Relaxed structures: Pt

In pure Pt, every Pt atom was replaced by Ni, Rh or Au. Each began in the structure of Pt, and the atoms and the lattice relaxed within its symmetry.

Rh (Fm-3m), relaxed in PBEsol (GPAW):
{"group": "Fm-3m", "cell": {"a": 3.792}, "sites": [["Rh", "4a", 0, 0, 0]]}
